Relaxed structures: CrTiCN

One point defect at a time was put into CrTiCN: C-on-N antisite; Ti vacancy (next to 2 C and 4 N); Cr vacancy (next to 4 C and 2 N). The perfect cell has 32 atoms. Its lattice was held, and the atoms relaxed.

CrTiCN (P-1), spin-polarized, relaxed in PBEsol:
{"group": "P-1", "cell": {"a": 2.938, "b": 5.016, "c": 5.16, "alpha": 69.93, "beta": 88.94, "gamma": 89.27}, "sites": [["C", "2i", 0.001, 0.2396, 0.2539], ["Cr", "1a", 0, 0, 0], ["Cr", "1f", 0.5, 0, 0.5], ["N", "2i", 0.4981, 0.7563, 0.2487], ["Ti", "1e", 0.5, 0.5, 0], ["Ti", "1g", 0, 0.5, 0.5]]}

A neutral C-on-N antisite in CrTiCN (P-1), 32-atom cell, spin-polarized, relaxed in PBEsol:
32
Lattice="-0.0544 -5.8755 0.0202 -5.1324 2.8904 -0.0094 -1.7455 -2.9212 -9.4126" pbc="T T T"
Cr -4.289 -1.487 -9.406
C -3.488 -5.903 -8.287
C -3.473 -2.934 -8.278
N -6.031 -1.505 -8.295
N -6.061 -4.448 -8.247
Ti -2.626 -4.422 -7.128
Ti -5.178 -2.965 -7.055
Ti -5.154 -0.036 -7.061
Ti -2.595 -1.483 -6.997
C -4.321 -4.432 -5.89
C -1.784 -5.884 -5.806
C -1.748 -2.94 -5.807
N -4.338 -1.498 -5.808
Cr -3.494 -5.72 -4.68
Cr -5.866 -4.413 -4.663
Cr -1.113 -4.429 -4.719
Cr -3.451 -3.129 -4.717
C -5.176 -2.962 -3.588
N -2.56 -1.473 -3.575
C -5.158 -0.027 -3.607
N -2.64 -4.413 -3.484
Ti -4.308 -1.485 -2.423
Ti -1.746 -2.923 -2.335
Ti -1.723 -0.004 -2.339
Ti -4.276 1.453 -2.291
N -0.901 -4.399 -1.151
C -3.472 -2.94 -1.112
N -0.875 -1.466 -1.133
C -3.434 -0.03 -1.143
Cr -0.082 -5.815 0.013
Cr -2.627 -1.474 -0.019
Cr -5.129 -0.118 -0.006

A neutral Ti vacancy (next to 2 C and 4 N) in CrTiCN (P-1), 32-atom cell, spin-polarized, relaxed in PBEsol:
31
Lattice="-0.0544 -5.8755 0.0202 -5.1324 2.8904 -0.0094 -1.7455 -2.9212 -9.4126" pbc="T T T"
Cr -1.784 -5.853 -9.337
C -3.498 -5.879 -8.294
N -6.056 -4.445 -8.263
C -3.469 -2.94 -8.251
N -6.028 -1.486 -8.271
Ti -2.619 -4.406 -7.052
Ti -5.186 -2.961 -7.056
Ti -2.592 -1.468 -7.062
Ti -5.158 -0.023 -7.067
C -1.77 -5.872 -5.852
N -4.315 -1.476 -5.85
N -4.343 -4.436 -5.842
C -1.741 -2.933 -5.809
Cr -3.455 -2.959 -4.766
Cr -1.053 -7.232 -4.623
Cr -3.325 -5.875 -4.628
Cr -1.03 -4.498 -4.644
C -5.221 -2.972 -3.58
N -2.623 -1.51 -3.56
C -5.154 -0.032 -3.641
N -2.643 -4.387 -3.542
Ti -4.313 -1.5 -2.35
Ti -4.286 1.438 -2.36
Ti -1.747 -2.945 -2.345
N -0.87 -4.381 -1.131
C -3.471 -2.968 -1.06
N -0.851 -1.504 -1.149
C -3.405 -0.029 -1.12
Cr -0.169 -0.016 -0.062
Cr -2.44 1.342 -0.068
Cr -2.464 -1.393 -0.047

A neutral Cr vacancy (next to 4 C and 2 N) in CrTiCN (P-1), 32-atom cell, spin-polarized, relaxed in PBEsol:
31
Lattice="-0.0544 -5.8755 0.0202 -5.1324 2.8904 -0.0094 -1.7455 -2.9212 -9.4126" pbc="T T T"
C -3.483 -5.897 -8.306
C -3.452 -2.927 -8.302
N -6.028 -1.499 -8.279
N -6.121 -4.437 -8.224
Ti -5.172 -2.994 -7.15
Ti -5.198 -5.873 -7.119
Ti -2.632 -4.406 -7.101
Ti -2.601 -1.469 -7.027
N -4.344 -4.418 -5.859
N -4.33 -1.484 -5.861
C -1.77 -5.865 -5.82
C -1.742 -2.93 -5.828
Cr -0.9 -4.398 -4.696
Cr -3.466 -2.953 -4.701
Cr -0.873 -1.461 -4.706
Cr -3.439 -0.015 -4.711
C -5.191 -2.976 -3.573
C -5.162 -0.041 -3.582
N -2.602 -4.423 -3.541
N -2.588 -1.488 -3.542
Ti -4.332 -4.438 -2.375
Ti -1.76 -2.912 -2.251
Ti -4.3 -1.5 -2.3
Ti -1.734 -0.033 -2.283
N -0.812 -1.469 -1.178
N -0.904 -4.407 -1.123
C -3.48 -2.979 -1.099
C -3.449 -0.009 -1.096
Cr -0.027 -2.938 0.01
Cr 0 0 0
Cr -2.566 1.445 -0.005
